Relaxed structures: Ag2BiAsO6

In Ag2BiAsO6, a fraction x of the Ag atoms was replaced by Li. Every composition used one cell of 10 atoms with 2 of these sites, and the atoms and the lattice relaxed.

Ag2BiAsO6 (C2), relaxed in sX-LDA (VASP):
{"group": "C2", "cell": {"a": 5.271, "b": 8.915, "c": 6.118, "beta": 115.31}, "sites": [["Ag", "4c", 0.2064, 0.0016, 0.4028], ["As", "2a", 0, 0.6695, 0], ["Bi", "2a", 0, 0.3293, 0], ["O", "4c", 0.1844, 0.6798, 0.8114], ["O", "4c", 0.209, 0.5174, 0.1923], ["O", "4c", 0.2429, 0.3018, 0.811]]}

LiAgBiAsO6 (R3), relaxed in PBEsol (our DFT code) (doubtful: two programs disagree under PBEsol):
{"group": "R3", "cell": {"a": 5.3, "c": 15.54}, "sites": [["Ag", "3a", 0, 0, 0.1324], ["As", "3a", 0, 0, 0.3351], ["Bi", "3a", 0, 0, 0.6563], ["Li", "3a", 0, 0, 0.8935], ["O", "9b", 0.0271, 0.4033, 0.0678], ["O", "9b", 0.0493, 0.6676, 0.9265]]}

LiAgBiAsO6 (R3), relaxed in HSE06 (our DFT code):
{"group": "R3", "cell": {"a": 5.235, "c": 16.832}, "sites": [["Ag", "3a", 0, 0, 0.8634], ["As", "3a", 0, 0, 0.6694], ["Bi", "3a", 0, 0, 0.3417], ["Li", "3a", 0, 0, 0.0889], ["O", "9b", 0.0499, 0.6755, 0.4029], ["O", "9b", 0.0639, 0.3633, 0.276]]}

LiAgBiAsO6 (R3), relaxed in sX-LDA (VASP):
{"group": "R3", "cell": {"a": 5.142, "c": 16.117}, "sites": [["Ag", "3a", 0, 0, 0.1359], ["As", "3a", 0, 0, 0.3318], ["Bi", "3a", 0, 0, 0.6573], ["Li", "3a", 0, 0, 0.9068], ["O", "9b", 0.0013, 0.7137, 0.2633], ["O", "9b", 0.0307, 0.4007, 0.0594]]}

Li2BiAsO6 (C2), relaxed in PBEsol (our DFT code):
{"group": "C2", "cell": {"a": 5.262, "b": 8.972, "c": 5.306, "beta": 114.44}, "sites": [["As", "2a", 0, 0.6695, 0], ["Bi", "2a", 0, 0.3308, 0], ["Li", "4c", 0.1572, 0.0038, 0.3529], ["O", "4c", 0.2004, 0.6689, 0.7867], ["O", "4c", 0.2246, 0.5163, 0.2343], ["O", "4c", 0.2465, 0.811, 0.222]]}

Li2BiAsO6 (C2), relaxed in HSE06 (our DFT code):
{"group": "C2", "cell": {"a": 5.227, "b": 8.906, "c": 5.301, "beta": 114.14}, "sites": [["As", "2a", 0, 0.6693, 0], ["Bi", "2a", 0, 0.3308, 0], ["Li", "4c", 0.159, 0.0039, 0.3552], ["O", "4c", 0.204, 0.6693, 0.7917], ["O", "4c", 0.2206, 0.5157, 0.2304], ["O", "4c", 0.2449, 0.811, 0.2168]]}

Li2BiAsO6 (C2), relaxed in sX-LDA (VASP):
{"group": "C2", "cell": {"a": 5.133, "b": 8.757, "c": 5.053, "beta": 114.13}, "sites": [["As", "2a", 0, 0.6692, 0], ["Bi", "2a", 0, 0.3307, 0], ["Li", "4c", 0.1542, 0.0039, 0.353], ["O", "4c", 0.2039, 0.6674, 0.7879], ["O", "4c", 0.223, 0.5173, 0.234], ["O", "4c", 0.2409, 0.8115, 0.2224]]}
